Computed properties of Mo8NbW (P-1)

This crystal was derived from Mo4Cr (I4/m) by replacing 50% of the Cr by W in an ordered pattern, then replacing Cr by Nb.

How was it computed?
The DFT code relaxed the cell in r2SCAN, with the DFT code's soft PAW datasets, plane waves to 500 eV, Gaussian smearing of 0.1 eV. A copy was also relaxed with the hybrid HSE06 and PBEsol.

Computing times, on virtual CPUs of a shared AMD EPYC server
Method | k-points | One run
r2SCAN | 6×6×5 | 1.8 min on 1 CPU
PBEsol | 6×6×5 | 60 s on 1 CPU
r2SCAN (second run) | 6×6×5 | 78 s on 1 CPU
HSE06 | 6×6×5 | 2 min on 6 CPUs
One run is the wall time to compute the 10-atom cell from scratch, at fixed geometry with those k-points, plus any analysis of its bands, orbitals and charges, which differs between methods.

HSE06 tends to make a metal's bands too wide and its moments too large, so a GGA is often nearer to measurement. The density of states is a broadened average over interpolated bands, and can be 20% or more from the value at the Fermi level itself.

Where are the atoms?
The crystal is triclinic (P-1). Its primitive cell in JSON:
{"lattice_angstrom": [[3.5374, -3.5361, 1.5809], [3.5373, 3.5353, -1.5823], [-0.0013, 0.0057, 6.3394]], "species": ["W", "Nb", "Mo", "Mo", "Mo", "Mo", "Mo", "Mo", "Mo", "Mo"], "fractional": [[0.0, 0.0, 0.0], [0.0, 0.0, 0.5], [0.2019, 0.5978, 0.0979], [0.2009, 0.599, 0.6006], [0.7991, 0.401, 0.3994], [0.7981, 0.4022, 0.9021], [0.5994, 0.7972, 0.2982], [0.5974, 0.7999, 0.8017], [0.4026, 0.2001, 0.1983], [0.4006, 0.2028, 0.7018]]}

What does the calculation predict?
Property | Method and value
Formation energy (eV/atom) | r2SCAN gives −0.045, HSE06 gives −0.048, PBEsol gives −0.045
Volume per atom (Å³) | r2SCAN gives 15.86, HSE06 gives 15.64, PBEsol gives 15.55
Bulk modulus (GPa) | PBEsol gives 275
Density of states at E_F (states/eV per atom) | r2SCAN gives 0.51, HSE06 gives 0.41, PBEsol gives 0.54

It has no band gap in r2SCAN, and the states at the Fermi level are mainly Mo d. It has none in HSE06 either.

What is known of its stability?
At 0 K, r2SCAN finds no imaginary vibration at the zone centre.